Relaxed structures: Sc6Zn6SnPb2

Hydrostatic pressure was applied to Sc6Zn6SnPb2. The atoms and the lattice relaxed at each pressure.

Sc6Zn6SnPb2 (C2/m), at 3 GPa, relaxed in r2SCAN (VASP):
{"group": "C2/m", "cell": {"a": 7.859, "b": 13.508, "c": 5.382, "beta": 95.11}, "sites": [["Pb", "4i", 0.1673, 0.5, 0.3309], ["Sc", "4h", 0, 0.124, 0.5], ["Sc", "8j", 0.1681, 0.3745, 0.8339], ["Sn", "2a", 0, 0, 0], ["Zn", "4g", 0, 0.2032, 0], ["Zn", "8j", 0.1634, 0.2941, 0.3351]]}

Sc6Zn6SnPb2 (C2/m), at 3 GPa, relaxed in PBEsol (GPAW):
{"group": "C2/m", "cell": {"a": 7.716, "b": 13.441, "c": 5.321, "beta": 94.03}, "sites": [["Pb", "4i", 0.1676, 0, 0.8307], ["Sc", "4g", 0, 0.3771, 0], ["Sc", "8j", 0.168, 0.1242, 0.3338], ["Sn", "2d", 0, 0.5, 0.5], ["Zn", "4h", 0, 0.2968, 0.5], ["Zn", "8j", 0.1639, 0.2057, 0.835]]}

Sc6Zn6SnPb2 (C2/m), at 6 GPa, relaxed in r2SCAN (VASP):
{"group": "C2/m", "cell": {"a": 7.755, "b": 13.399, "c": 5.326, "beta": 94.69}, "sites": [["Pb", "4i", 0.1676, 0.5, 0.3306], ["Sc", "4h", 0, 0.1235, 0.5], ["Sc", "8j", 0.1679, 0.3752, 0.8336], ["Sn", "2a", 0, 0, 0], ["Zn", "4g", 0, 0.2031, 0], ["Zn", "8j", 0.164, 0.2943, 0.3347]]}

Sc6Zn6SnPb2 (C2/m), at 6 GPa, relaxed in PBEsol (GPAW):
{"group": "C2/m", "cell": {"a": 7.616, "b": 13.337, "c": 5.266, "beta": 93.62}, "sites": [["Pb", "4i", 0.1678, 0, 0.8306], ["Sc", "4g", 0, 0.3776, 0], ["Sc", "8j", 0.1679, 0.1235, 0.3336], ["Sn", "2d", 0, 0.5, 0.5], ["Zn", "4h", 0, 0.2969, 0.5], ["Zn", "8j", 0.1643, 0.2056, 0.8346]]}

Sc6Zn6SnPb2 (C2/m), at 9 GPa, relaxed in r2SCAN (VASP):
{"group": "C2/m", "cell": {"a": 7.662, "b": 13.303, "c": 5.276, "beta": 94.28}, "sites": [["Pb", "4i", 0.1679, 0, 0.8308], ["Sc", "4g", 0, 0.377, 0], ["Sc", "8j", 0.1679, 0.1242, 0.3336], ["Sn", "2d", 0, 0.5, 0.5], ["Zn", "4h", 0, 0.2969, 0.5], ["Zn", "8j", 0.164, 0.2055, 0.8347]]}

Sc6Zn6SnPb2 (C2/m), at 9 GPa, relaxed in PBEsol (GPAW):
{"group": "C2/m", "cell": {"a": 7.531, "b": 13.242, "c": 5.218, "beta": 93.26}, "sites": [["Pb", "4i", 0.168, 0, 0.8306], ["Sc", "4g", 0, 0.3781, 0], ["Sc", "8j", 0.1677, 0.1229, 0.3335], ["Sn", "2d", 0, 0.5, 0.5], ["Zn", "4h", 0, 0.2969, 0.5], ["Zn", "8j", 0.1647, 0.2054, 0.8342]]}
